Relaxed structures: NaTlO2

One point defect at a time was put into NaTlO2: Na vacancy; Cu interstitial. The perfect cell has 28 atoms. Its lattice was held, and the atoms relaxed.

A neutral Na vacancy in NaTlO2 (R-3m), 28-atom cell, spin-polarized, relaxed in r2SCAN (VASP):
{"group": "R-3", "cell": {"a": 8.914, "c": 16.387}, "sites": [["Na", "18f", 0.0486, 0.8081, 0.6674], ["O", "6c", 0, 0, 0.2376], ["O", "18f", 0.0458, 0.8095, 0.4233], ["O", "18f", 0.0476, 0.7961, 0.9059], ["Tl", "3b", 0, 0, 0.5], ["Tl", "18f", 0.0509, 0.8134, 0.1612]]}

A neutral Na vacancy in NaTlO2 (R-3m), 28-atom cell, spin-polarized, relaxed in PBE (VASP):
{"group": "R-3", "cell": {"a": 9.036, "c": 16.732}, "sites": [["Na", "18f", 0.0495, 0.242, 0.1674], ["O", "6c", 0, 0, 0.2627], ["O", "18f", 0.0451, 0.2358, 0.9238], ["O", "18f", 0.0473, 0.2508, 0.4052], ["Tl", "3a", 0, 0, 0], ["Tl", "18f", 0.0507, 0.2375, 0.6618]]}

A neutral Cu interstitial in NaTlO2 (R-3m), 28-atom cell, relaxed in r2SCAN (VASP):
{"group": "P-1", "cell": {"a": 7.505, "b": 7.505, "c": 7.505, "alpha": 72.87, "beta": 72.87, "gamma": 72.87}, "sites": [["Cu", "1g", 0, 0.5, 0.5], ["Na", "1e", 0.5, 0.5, 0], ["Na", "2i", 0.0747, 0.7872, 0.1365], ["Na", "2i", 0.301, 0.2978, 0.3985], ["Na", "2i", 0.3378, 0.9348, 0.7217], ["O", "2i", 0.0261, 0.885, 0.8151], ["O", "2i", 0.1173, 0.6922, 0.457], ["O", "2i", 0.1761, 0.449, 0.1062], ["O", "2i", 0.2537, 0.2574, 0.7512], ["O", "2i", 0.321, 0.0091, 0.3858], ["O", "2i", 0.403, 0.8258, 0.0338], ["O", "2i", 0.4391, 0.6002, 0.6772], ["Tl", "1b", 0, 0, 0.5], ["Tl", "2i", 0.1368, 0.569, 0.7914], ["Tl", "2i", 0.2857, 0.1363, 0.0671], ["Tl", "2i", 0.4337, 0.7084, 0.3483]]}

A neutral Cu interstitial in NaTlO2 (R-3m), 28-atom cell, relaxed in PBE (VASP):
{"group": "P-1", "cell": {"a": 7.637, "b": 7.637, "c": 7.637, "alpha": 72.54, "beta": 72.54, "gamma": 72.54}, "sites": [["Cu", "1b", 0, 0, 0.5], ["Na", "1d", 0.5, 0, 0], ["Na", "2i", 0.1012, 0.2051, 0.1956], ["Na", "2i", 0.2242, 0.4359, 0.8336], ["Na", "2i", 0.3636, 0.7144, 0.425], ["O", "2i", 0.0411, 0.8101, 0.3838], ["O", "2i", 0.1138, 0.492, 0.1809], ["O", "2i", 0.176, 0.0996, 0.9387], ["O", "2i", 0.2534, 0.7571, 0.7557], ["O", "2i", 0.314, 0.3841, 0.525], ["O", "2i", 0.3959, 0.0516, 0.3247], ["O", "2i", 0.4652, 0.6733, 0.0969], ["Tl", "1g", 0, 0.5, 0.5], ["Tl", "2i", 0.1517, 0.7917, 0.067], ["Tl", "2i", 0.2908, 0.0683, 0.6369], ["Tl", "2i", 0.4323, 0.3633, 0.214]]}
